Relaxed structures from a DFT study of Zr on Y's site in Y2O3 (Ia-3)

They can include metastable forms and reference structures, such as a clean host or a free molecule. Learned potentials proposed many of the starting structures, and made any amorphous part.

A periodic cell (O48Y31Zr, net moment 1 μB), relaxed in DD-RSH-CAM:
80
Lattice="0 0 -10.6087 0 10.6087 0 10.6087 0 0" pbc="T T T"
Zr 0.006 0.007 -10.604
Y 2.627 2.976 -10.599
O 3.828 1.38 -9.576
O 6.786 3.923 -9.563
O 1.483 6.687 -9.564
O 9.18 9.268 -9.569
O 9.56 1.432 -9.268
O 1.035 3.83 -9.231
O 6.355 6.799 -9.234
O 4.238 9.128 -9.229
O 1.342 9.561 -9.18
O 6.686 1.047 -9.127
O 3.909 4.251 -9.135
O 9.223 6.37 -9.133
Y 5.298 2.653 -8.313
Y 0.001 7.957 -8.314
Y 2.975 0.012 -7.984
Y 2.298 5.3 -7.957
Y 7.605 5.312 -7.962
Y 8.308 10.605 -7.96
Y 0.011 2.628 -7.635
Y 5.296 7.959 -7.61
O 1.379 1.036 -6.782
O 9.229 4.251 -6.804
O 3.917 6.351 -6.79
O 6.684 9.559 -6.792
O 4.25 1.478 -6.701
O 6.35 3.821 -6.694
O 1.048 6.788 -6.689
O 9.558 9.123 -6.692
O 9.126 1.384 -6.373
O 1.477 3.911 -6.36
O 6.784 6.689 -6.355
O 3.807 9.229 -6.361
Y 5.302 -0.001 -5.308
Y 10.607 -0.001 -5.308
Y 2.653 2.3 -5.311
Y 7.957 3.003 -5.315
Y 5.303 5.304 -5.307
Y 10.606 5.304 -5.308
Y 2.649 7.606 -5.301
Y 7.952 8.307 -5.304
O 6.798 1.379 -4.255
O 3.82 3.919 -4.261
O 9.129 6.696 -4.255
O 1.478 9.224 -4.243
O 1.046 1.484 -3.924
O 9.558 3.82 -3.926
O 4.256 6.786 -3.922
O 6.355 9.13 -3.916
O 3.921 1.048 -3.824
O 6.688 4.257 -3.825
O 1.377 6.356 -3.812
O 9.226 9.571 -3.832
Y 5.308 2.649 -3.006
Y 10.596 7.979 -2.981
Y 2.296 0.001 -2.655
Y 3.001 5.296 -2.653
Y 8.306 5.309 -2.659
Y 7.629 10.597 -2.632
Y 10.603 2.65 -2.303
Y 5.307 7.954 -2.304
O 1.382 4.238 -1.483
O 6.696 6.357 -1.481
O 3.919 9.56 -1.489
O 9.265 1.044 -1.432
O 6.367 1.48 -1.387
O 4.25 3.808 -1.381
O 9.57 6.78 -1.384
O 1.042 9.178 -1.346
O 9.122 3.921 -1.052
O 3.819 6.686 -1.053
O 1.428 1.341 -1.049
O 6.778 9.228 -1.04
Y 5.302 0 -0.004
Y 7.956 2.297 -0.001
Y 5.302 5.303 -0.004
Y 10.607 5.304 -0.004
Y 7.978 7.631 -0.016
Y 2.648 8.31 -0.007
